Relaxed structures: Cd4Zn4S7Te

In Cd4Zn4S7Te, one Zn atom in 8 (site 1 of 4) was replaced by Li or Al. All runs used one cell of 32 atoms, in which the atoms and the lattice relaxed.

Li substituting for Zn (site 1 of 4) in Cd4Zn4S7Te (Pm), 1 in 8, relaxed in r2SCAN:
32
Lattice="0 -7.8829 0 9.7206 0 0.0133 -0.5985 3.9414 9.7261" pbc="T T T"
Cd 8.898 -5.912 0.789
Cd 8.888 -1.971 0.769
Zn 3.267 -1.971 1.441
Zn 3.278 -5.912 1.485
S 4.566 -3.938 1.48
S 4.566 -0.004 1.48
S 8.255 -3.938 2.265
S 8.255 -0.003 2.265
Zn 6.125 -3.959 3.303
Zn 6.125 0.017 3.303
Te 2.167 -1.971 3.842
Te 2.122 -5.912 3.859
Cd 0.149 -3.923 4.138
Cd 0.149 -0.018 4.138
S 5.963 -5.912 4.584
S 6.037 -1.971 4.663
Zn 3.991 -1.971 5.805
Zn 3.986 1.971 5.78
S 8.928 -3.913 6.419
S 8.928 -0.029 6.419
Li 7.588 1.971 6.414
Zn 7.668 -1.971 6.462
S 3.532 -3.942 7
S 3.532 0.001 7
Cd 1.16 -3.919 7.988
Cd 1.16 -0.022 7.988
S 6.659 -1.971 8.583
S 6.669 1.971 8.603
Cd 5.184 -3.97 8.966
Cd 5.184 0.028 8.966
S 0.978 -1.971 9.628
S 0.973 1.971 9.588

Li substituting for Zn (site 1 of 4) in Cd4Zn4S7Te (Pm), 1 in 8, relaxed in PBEsol:
32
Lattice="0 -7.8183 0 9.6369 0 0.0193 -0.5872 3.9092 9.646" pbc="T T T"
Cd 8.818 -5.864 0.792
Cd 8.808 -1.955 0.772
Zn 3.237 -1.955 1.427
Zn 3.251 -5.864 1.473
S 4.531 -3.904 1.466
S 4.531 -0.005 1.466
S 8.192 -3.905 2.255
S 8.192 -0.004 2.255
Zn 6.072 -3.922 3.276
Zn 6.072 0.013 3.276
Te 2.112 -5.864 3.829
Te 2.158 -1.955 3.814
Cd 0.158 -3.89 4.107
Cd 0.158 -0.019 4.107
S 5.915 -5.864 4.547
S 5.991 -1.955 4.628
Zn 3.949 1.955 5.738
Zn 3.956 -1.955 5.764
Li 7.524 1.955 6.349
S 8.854 -3.889 6.376
Zn 7.61 -1.955 6.408
S 8.854 -0.02 6.376
S 3.501 -3.911 6.954
S 3.501 0.001 6.954
Cd 1.151 -3.886 7.927
Cd 1.151 -0.024 7.927
S 6.607 -1.955 8.519
S 6.627 1.955 8.528
Cd 5.146 -3.94 8.894
Cd 5.146 0.031 8.894
S 0.968 -1.955 9.549
S 0.961 1.955 9.506

Al substituting for Zn (site 1 of 4) in Cd4Zn4S7Te (Pm), 1 in 8, relaxed in r2SCAN:
32
Lattice="0 -8.0521 0 9.7252 0 -0.0172 -0.6294 4.0261 9.6659" pbc="T T T"
Cd 8.952 -6.039 0.778
Cd 8.962 -2.013 0.803
Zn 3.284 -6.039 1.461
S 4.578 -4.021 1.48
Zn 3.271 -2.013 1.512
S 4.578 -0.005 1.48
S 8.242 -4.029 2.194
S 8.242 0.003 2.194
Zn 6.155 -3.993 3.255
Zn 6.155 -0.033 3.255
Te 2.15 -6.039 3.813
Te 2.07 -2.013 3.843
Cd 0.239 -4.062 4.034
Cd 0.239 0.036 4.034
S 5.968 -2.013 4.596
S 6.035 -6.039 4.66
Zn 3.885 -2.013 5.735
Zn 3.894 2.013 5.769
S 8.809 -4.09 6.303
S 8.809 0.064 6.303
Zn 7.517 -2.013 6.369
Al 7.58 2.013 6.393
S 3.521 -4.024 6.936
S 3.521 -0.002 6.936
Cd 1.165 -4.042 7.963
Cd 1.165 0.016 7.963
S 6.643 -2.013 8.51
S 6.644 2.013 8.458
Cd 5.138 -3.999 8.905
Cd 5.138 -0.027 8.905
S 0.964 -2.013 9.498
S 0.968 2.013 9.532

Al substituting for Zn (site 1 of 4) in Cd4Zn4S7Te (Pm), 1 in 8, relaxed in PBEsol:
32
Lattice="0 -7.9951 0 9.6379 0 -0.0138 -0.6205 3.9975 9.5869" pbc="T T T"
Cd 8.866 -5.996 0.783
Cd 8.877 -1.999 0.809
Zn 3.256 -5.996 1.439
S 4.535 -3.993 1.463
Zn 3.244 -1.999 1.488
S 4.535 -0.005 1.463
S 8.176 -4.001 2.18
S 8.176 0.004 2.18
Zn 6.098 -3.967 3.231
Zn 6.098 -0.031 3.231
Te 2.136 -5.996 3.779
Te 2.058 -1.999 3.804
Cd 0.242 -4.033 4.006
Cd 0.242 0.035 4.006
S 5.976 -5.996 4.607
S 5.917 -1.999 4.558
Zn 3.852 -1.999 5.691
Zn 3.864 1.999 5.726
S 8.747 -4.042 6.261
Zn 7.457 -1.999 6.319
S 8.747 0.044 6.261
Al 7.522 1.999 6.342
S 3.485 -3.995 6.884
S 3.485 -0.003 6.884
Cd 1.153 -4.012 7.904
Cd 1.153 0.015 7.904
S 6.584 1.999 8.411
S 6.585 -1.999 8.45
Cd 5.094 -3.971 8.829
Cd 5.094 -0.027 8.829
S 0.946 -1.999 9.418
S 0.951 1.999 9.448
